Relaxed structures: GaAl2PAs2

One point defect at a time was put into GaAl2PAs2: Al-on-P antisite; Ga vacancy; P interstitial. The perfect cell has 24 atoms. Its lattice was held, and the atoms relaxed.

GaAl2PAs2 (P3m1), relaxed in PBEsol (VASP):
{"group": "P3m1", "cell": {"a": 3.961, "c": 9.706}, "sites": [["Al", "1b", "1/3", "2/3", 0.3262], ["Al", "1c", "2/3", "1/3", 0.6669], ["As", "1b", "1/3", "2/3", 0.5797], ["As", "1c", "2/3", "1/3", 0.9198], ["Ga", "1a", 0, 0, 0.007], ["P", "1a", 0, 0, 0.2505]]}

A neutral Al-on-P antisite in GaAl2PAs2 (P3m1), 24-atom cell, relaxed in PBEsol (VASP):
{"group": "P3m1", "cell": {"a": 7.922, "c": 9.706}, "sites": [["Al", "1a", 0, 0, 0.2447], ["Al", "1b", "1/3", "2/3", 0.6783], ["Al", "1c", "2/3", "1/3", 0.3244], ["Al", "3d", 0.1767, 0.3535, 0.3352], ["Al", "3d", 0.3376, 0.1688, 0.6638], ["As", "1b", "1/3", "2/3", 0.9269], ["As", "1c", "2/3", "1/3", 0.5729], ["As", "3d", 0.1689, 0.3378, 0.5858], ["As", "3d", 0.3366, 0.1683, 0.9143], ["Ga", "1a", 0, 0, 0.9966], ["Ga", "3d", 0.501, 0.002, 0.005], ["P", "3d", 0.5012, 0.0024, 0.2478]]}

A neutral Ga vacancy in GaAl2PAs2 (P3m1), 24-atom cell, relaxed in PBEsol (VASP):
{"group": "P3m1", "cell": {"a": 7.922, "c": 9.706}, "sites": [["Al", "1a", 0, 0, 0.3271], ["Al", "1c", "2/3", "1/3", 0.663], ["Al", "3d", 0.0078, 0.5039, 0.3201], ["Al", "3d", 0.1676, 0.3352, 0.6726], ["As", "1a", 0, 0, 0.5839], ["As", "1c", "2/3", "1/3", 0.9195], ["As", "3d", 0.003, 0.5015, 0.5783], ["As", "3d", 0.1804, 0.3609, 0.928], ["Ga", "3d", 0.3292, 0.1646, 0.0053], ["P", "1b", "1/3", "2/3", 0.2351], ["P", "3d", 0.3338, 0.1669, 0.2506]]}

A neutral P interstitial in GaAl2PAs2 (P3m1), 24-atom cell, spin-polarized, relaxed in PBEsol (VASP):
25
Lattice="7.9225 0 0 -3.9612 6.8611 0 0 0 9.7063" pbc="T T T"
Ga 3.961 0.044 0.087
Ga -2.001 3.48 0.065
Ga 2.001 3.48 0.065
P 3.961 5.943 1.73
P 3.961 0.008 2.424
P 1.989 3.424 2.426
P 5.933 3.424 2.426
Al 3.961 2.275 3.137
Al -1.955 5.688 3.192
Al 1.955 5.688 3.192
Al 0 2.537 3.303
P 0 0.262 3.541
As 3.961 2.256 5.54
As -1.933 5.7 5.665
As 1.933 5.7 5.665
As 0 2.418 5.761
Al 3.961 4.532 6.336
Al 1.982 1.165 6.41
Al 5.94 1.165 6.41
Al 0 4.636 6.653
As 3.961 4.533 8.75
As 2.041 1.218 8.856
As 5.881 1.218 8.856
As 0 4.621 9.048
Ga 0 0.056 9.371
